Relaxed structures: Ti2NiAl3

The outermost plane of Al on both faces of a (10-10) film of Ti2NiAl3 was replaced by Si, Cu or Pt. The film has 24 atoms in its cell. They relaxed, at the in-plane lattice that an earlier step gave it.

A (10-10) film of Ti2NiAl3, about 9 Å thick (on the ordered crystal's own axes), spin-polarized, relaxed in PBEsol:
24
Lattice="5.0997 0 0 0 7.7613 0 0 0 20.3825" pbc="T T F"
Al 2.55 1.94 6.39
Ti 0 0.558 6.791
Ti 0 3.322 6.791
Al 1.231 5.821 7.171
Al 3.869 5.821 7.171
Ni 2.55 3.901 7.893
Ni 2.55 7.74 7.893
Al 1.287 1.94 8.76
Al 3.813 1.94 8.76
Al 2.55 5.821 9.413
Ti 0 4.403 9.48
Ti 0 7.239 9.48
Ti 2.55 0.523 10.903
Ti 2.55 3.358 10.903
Al 0 1.94 10.97
Al 1.263 5.821 11.623
Al 3.837 5.821 11.623
Ni 0 0.021 12.489
Ni 0 3.86 12.489
Al 1.319 1.94 13.212
Al 3.781 1.94 13.212
Ti 2.55 4.439 13.591
Ti 2.55 7.203 13.591
Al 0 5.821 13.993

A (10-10) film of Ti2NiAl3, about 9 Å thick (on the ordered crystal's own axes), spin-polarized, relaxed in r2SCAN (doubtful):
24
Lattice="5.0997 0 0 0 7.7613 0 0 0 20.3825" pbc="T T F"
Al 2.55 1.94 6.38
Ti 0 0.566 6.734
Ti 0 3.315 6.734
Al 1.239 5.821 7.141
Al 3.861 5.821 7.141
Ni 2.55 3.906 7.918
Ni 2.55 7.736 7.918
Al 1.292 1.94 8.746
Al 3.807 1.94 8.746
Ti 0 4.391 9.432
Al 2.55 5.821 9.408
Ti 0 7.251 9.432
Ti 2.55 0.51 10.95
Al 0 1.94 10.974
Ti 2.55 3.371 10.95
Al 1.258 5.821 11.637
Al 3.842 5.821 11.637
Ni 0 0.025 12.464
Ni 0 3.856 12.464
Al 1.311 1.94 13.241
Al 3.789 1.94 13.241
Ti 2.55 4.446 13.648
Ti 2.55 7.196 13.648
Al 0 5.821 14.003

A (10-10) film of Ti2NiAl3, about 9 Å thick (on the ordered crystal's own axes), with Si for the outermost Al, spin-polarized, relaxed in PBEsol:
24
Lattice="5.0997 0 0 0 7.7613 0 0 0 20.6031" pbc="T T F"
Si 2.55 1.94 6.623
Ti 0 0.582 6.876
Ti 0 3.299 6.876
Al 1.226 5.821 7.284
Al 3.873 5.821 7.284
Ni 2.55 0.005 7.996
Ni 2.55 3.876 7.996
Al 1.284 1.94 8.882
Al 3.816 1.94 8.882
Al 2.55 5.821 9.502
Ti 0 4.406 9.568
Ti 0 7.236 9.568
Ti 2.55 0.525 11.035
Ti 2.55 3.355 11.035
Al 0 1.94 11.102
Al 1.266 5.821 11.721
Al 3.834 5.821 11.721
Ni 0 3.886 12.607
Ni 0 7.756 12.607
Al 1.323 1.94 13.319
Al 3.776 1.94 13.319
Ti 2.55 4.463 13.727
Ti 2.55 7.179 13.727
Si 0 5.821 13.98

A (10-10) film of Ti2NiAl3, about 9 Å thick (on the ordered crystal's own axes), with Si for the outermost Al, spin-polarized, relaxed in r2SCAN (doubtful):
24
Lattice="5.0997 0 0 0 7.7613 0 0 0 20.6031" pbc="T T F"
Si 2.55 1.94 6.611
Ti 0 0.581 6.854
Ti 0 3.3 6.854
Al 1.235 5.821 7.243
Al 3.865 5.821 7.243
Ni 2.55 0.001 8.003
Ni 2.55 3.879 8.003
Al 1.289 1.94 8.881
Al 3.81 1.94 8.881
Ti 0 4.402 9.538
Al 2.55 5.821 9.488
Ti 0 7.24 9.538
Ti 2.55 0.521 11.065
Al 0 1.94 11.115
Ti 2.55 3.359 11.065
Al 1.261 5.821 11.722
Al 3.839 5.821 11.722
Ni 0 3.882 12.601
Ni 0 7.76 12.601
Al 1.315 1.94 13.36
Al 3.784 1.94 13.36
Ti 2.55 4.461 13.749
Ti 2.55 7.181 13.749
Si 0 5.821 13.992

A (10-10) film of Ti2NiAl3, about 9 Å thick (on the ordered crystal's own axes), with Cu for the outermost Al, spin-polarized, relaxed in PBEsol:
24
Lattice="5.0997 0 0 0 7.7613 0 0 0 20.6031" pbc="T T F"
Cu 2.55 1.94 6.694
Ti 0 0.553 6.959
Ti 0 3.328 6.959
Al 1.236 5.821 7.245
Al 3.864 5.821 7.245
Ni 2.55 3.928 8.019
Ni 2.55 7.714 8.019
Al 1.288 1.94 8.885
Al 3.811 1.94 8.885
Al 2.55 5.821 9.514
Ti 0 4.421 9.564
Ti 0 7.221 9.564
Ti 2.55 0.54 11.039
Ti 2.55 3.34 11.039
Al 0 1.94 11.089
Al 1.261 5.821 11.718
Al 3.838 5.821 11.718
Ni 0 0.047 12.584
Ni 0 3.833 12.584
Al 1.314 1.94 13.358
Al 3.786 1.94 13.358
Ti 2.55 4.433 13.644
Ti 2.55 7.209 13.644
Cu 0 5.821 13.909

A (10-10) film of Ti2NiAl3, about 9 Å thick (on the ordered crystal's own axes), with Cu for the outermost Al, spin-polarized, relaxed in r2SCAN (doubtful):
24
Lattice="5.0997 0 0 0 7.7613 0 0 0 20.6031" pbc="T T F"
Cu 2.55 1.94 6.689
Ti 0 0.55 6.914
Ti 0 3.331 6.914
Al 1.244 5.821 7.234
Al 3.855 5.821 7.234
Ni 2.55 3.937 8.042
Ni 2.55 7.705 8.042
Al 1.292 1.94 8.865
Al 3.807 1.94 8.865
Al 2.55 5.821 9.517
Ti 0 4.385 9.555
Ti 0 7.257 9.555
Ti 2.55 0.504 11.048
Ti 2.55 3.377 11.048
Al 0 1.94 11.086
Al 1.258 5.821 11.738
Al 3.842 5.821 11.738
Ni 0 0.056 12.562
Ni 0 3.825 12.562
Al 1.306 1.94 13.369
Al 3.794 1.94 13.369
Ti 2.55 4.43 13.689
Ti 2.55 7.212 13.689
Cu 0 5.821 13.914

A (10-10) film of Ti2NiAl3, about 9 Å thick (on the ordered crystal's own axes), with Pt for the outermost Al, spin-polarized, relaxed in PBEsol:
24
Lattice="5.0997 0 0 0 7.7613 0 0 0 20.6031" pbc="T T F"
Pt 2.55 1.94 6.63
Ti 0 0.58 6.88
Ti 0 3.301 6.88
Al 1.231 5.821 7.279
Al 3.868 5.821 7.279
Ni 2.55 3.954 8.065
Ni 2.55 7.688 8.065
Al 1.282 1.94 8.851
Al 3.818 1.94 8.851
Al 2.55 5.821 9.54
Ti 0 4.425 9.58
Ti 0 7.217 9.58
Ti 2.55 0.545 11.023
Ti 2.55 3.336 11.023
Al 0 1.94 11.064
Al 1.268 5.821 11.752
Al 3.831 5.821 11.752
Ni 0 0.073 12.538
Ni 0 3.808 12.538
Al 1.319 1.94 13.324
Al 3.781 1.94 13.324
Ti 2.55 4.46 13.723
Ti 2.55 7.182 13.723
Pt 0 5.821 13.973

A (10-10) film of Ti2NiAl3, about 9 Å thick (on the ordered crystal's own axes), with Pt for the outermost Al, spin-polarized, relaxed in r2SCAN (doubtful):
24
Lattice="5.0997 0 0 0 7.7613 0 0 0 20.6031" pbc="T T F"
Pt 2.55 1.94 6.626
Ti 0 0.556 6.875
Ti 0 3.324 6.875
Al 1.24 5.821 7.233
Al 3.859 5.821 7.233
Ni 2.55 3.959 8.064
Ni 2.55 7.683 8.064
Al 1.286 1.94 8.856
Al 3.813 1.94 8.856
Ti 0 4.395 9.547
Al 2.55 5.821 9.523
Ti 0 7.247 9.547
Ti 2.55 0.514 11.056
Al 0 1.94 11.08
Ti 2.55 3.367 11.056
Al 1.263 5.821 11.748
Al 3.836 5.821 11.748
Ni 0 0.079 12.539
Ni 0 3.802 12.539
Al 1.31 1.94 13.37
Al 3.79 1.94 13.37
Ti 2.55 4.437 13.728
Ti 2.55 7.205 13.728
Pt 0 5.821 13.977
